Sr3MnBi2O9 (P-3m1)

This crystal was built from Ba3MnBi2O9 (P-3m1) by replacing Ba by Sr.

Structure relaxed by r2SCAN in our DFT code. Relaxed separately: the hybrid HSE06 (our DFT code) and the machine-learned potential CHGNet 0.3.0.

Computing times, on virtual CPUs of a shared AMD EPYC server
Method | k-points | One run
r2SCAN (our DFT code) | 6×6×4 | 78 s on 1 CPU
r2SCAN (VASP) | 6×6×4 | not given
r2SCAN (our DFT code, second run) | 6×6×4 | 65 s on 1 CPU
HSE06 (our DFT code) | 6×6×4 | 56 s on 8 CPUs
HSEsol (our DFT code) | 6×6×4 | 67 s on 8 CPUs
CHGNet 0.3.0 | n/a | under 1 s on 1 CPU
PBEsol+DMFT (w2dynamics) | 6×6×6 | not given
One run is the wall time to compute the 15-atom cell from scratch, at fixed geometry with those k-points, plus any analysis of its bands, orbitals and charges, which differs between methods. DMFT's k-points and times are for primitive cells, which can have fewer atoms, and one run covers its bands and all the iterations of its loop.

A machine-learned potential finds that this structure, once disturbed, distorts and gains at least 45 meV per atom. The formation energy's elemental references include antiferromagnetic fcc Mn. HSE06 tends to make a metal's bands too wide and its moments too large, so a GGA is often nearer to measurement. The density of states is a broadened average over interpolated bands, and can be 20% or more from the value at the Fermi level itself. The spins were started parallel, and another order may lie lower.

The crystal is trigonal (P-3m1). Its primitive cell in extended XYZ format, in Å:
15
Lattice="5.8225 0 0 -2.9113 5.0425 0 0 0 7.1957" pbc="T T T"
O 2.911 0 0
O -1.456 2.521 0
O 1.456 2.521 0
O -1.546 4.254 4.7
O 4.457 0.788 2.495
O 0 1.577 4.7
O 2.911 3.466 2.495
O 1.546 4.254 4.7
O 1.366 0.788 2.495
Mn 0 0 3.598
Sr 0 0 0
Sr 0 3.362 2.472
Sr 2.911 1.681 4.723
Bi 0 3.362 5.893
Bi 2.911 1.681 1.302

At 0 K, PBEsol in our DFT code finds it unstable, with imaginary vibration at the zone centre (down to 209i cm⁻¹).

Property | Method and value
Formation energy (eV/atom) | r2SCAN gives −2.096, HSE06 gives −1.838
Spin moment per atom (μB) | r2SCAN gives 0.22, HSE06 gives 0.22
Volume per atom (Å³) | r2SCAN gives 14.08, HSE06 gives 14.01, CHGNet 0.3.0 gives 14.84
Density of states within 0.4 eV of E_F (states/eV per atom) | r2SCAN gives 0.08, HSE06 gives 0.07

It has no band gap in r2SCAN, and the states at the Fermi level are mainly O p and Bi s. It has none in HSE06 or HSEsol either. Dynamical mean-field theory (PBEsol+DMFT in w2dynamics; U = 6.8 eV and J = 0.76 eV on Mn d; a static U of 8 eV on O p) describes the paramagnet at 600 K. Such results depend on U and J, and some true Mott insulators stay metals. The paramagnet is a bad metal, in which d electrons of Mn scatter too strongly to form quasiparticles, so it has no mass enhancement. It has unscreened d moments of up to 3.2 μB.